Relaxed structures: B2PSb

Shear strain was applied to B2PSb between [110] and [001]. The strain is the decrease of the right angle between them, in hundredths of a radian. Indices refer to the conventional cell of the ordered crystal (P-4m2). Only the atoms relaxed in the strained cells.

B2PSb (P-4m2), relaxed in PBEsol (GPAW):
{"group": "P-4m2", "cell": {"a": 3.426, "c": 4.906}, "sites": [["B", "2g", 0, 0.5, 0.216], ["P", "1a", 0, 0, 0], ["Sb", "1c", 0.5, 0.5, 0.5]]}

B2PSb (P-4m2), relaxed in r2SCAN+D4 (VASP):
{"group": "P-4m2", "cell": {"a": 3.432, "c": 4.923}, "sites": [["B", "2g", 0, 0.5, 0.2153], ["P", "1a", 0, 0, 0], ["Sb", "1c", 0.5, 0.5, 0.5]]}

B2PSb (P-4m2), +1.12% shear strain between [110] and [001], relaxed in PBEsol (GPAW):
{"group": "C2", "cell": {"a": 4.846, "b": 4.846, "c": 4.907, "beta": 90.64}, "sites": [["B", "4c", 0.2495, 0.7506, 0.784], ["P", "2a", 0, 0.0003, 0], ["Sb", "2b", 0, 0.4985, 0.5]]}

B2PSb (P-4m2), +1.12% shear strain between [110] and [001], relaxed in LDA (Quantum ESPRESSO):
{"group": "C2", "cell": {"a": 4.819, "b": 4.819, "c": 4.882, "beta": 90.64}, "sites": [["B", "4c", 0.2495, 0.7506, 0.7847], ["P", "2a", 0, 0.0003, 0], ["Sb", "2b", 0, 0.4985, 0.5]]}

B2PSb (P-4m2), +2.25% shear strain between [110] and [001], relaxed in PBEsol (GPAW):
{"group": "C2", "cell": {"a": 4.846, "b": 4.846, "c": 4.907, "beta": 91.29}, "sites": [["B", "4c", 0.249, 0.7512, 0.784], ["P", "2a", 0, 0.0006, 0], ["Sb", "2b", 0, 0.4969, 0.5]]}

B2PSb (P-4m2), +2.25% shear strain between [110] and [001], relaxed in LDA (Quantum ESPRESSO):
{"group": "C2", "cell": {"a": 4.819, "b": 4.819, "c": 4.882, "beta": 91.29}, "sites": [["B", "4c", 0.249, 0.7512, 0.7847], ["P", "2a", 0, 0.0006, 0], ["Sb", "2b", 0, 0.4969, 0.5]]}

B2PSb (P-4m2), +3.38% shear strain between [110] and [001], relaxed in PBEsol (GPAW):
{"group": "C2", "cell": {"a": 4.846, "b": 4.846, "c": 4.907, "beta": 91.94}, "sites": [["B", "4c", 0.2485, 0.7518, 0.784], ["P", "2a", 0, 0.001, 0], ["Sb", "2b", 0, 0.4954, 0.5]]}

B2PSb (P-4m2), +3.38% shear strain between [110] and [001], relaxed in LDA (Quantum ESPRESSO):
{"group": "C2", "cell": {"a": 4.819, "b": 4.819, "c": 4.882, "beta": 91.94}, "sites": [["B", "4c", 0.2485, 0.7518, 0.7847], ["P", "2a", 0, 0.001, 0], ["Sb", "2b", 0, 0.4954, 0.5]]}

B2PSb (P-4m2), +3.38% shear strain between [110] and [001], relaxed in r2SCAN+D4 (VASP):
{"group": "C2", "cell": {"a": 4.855, "b": 4.854, "c": 4.924, "beta": 91.94}, "sites": [["B", "4c", 0.2486, 0.7516, 0.7847], ["P", "2a", 0, 0.0011, 0], ["Sb", "2b", 0, 0.4956, 0.5]]}
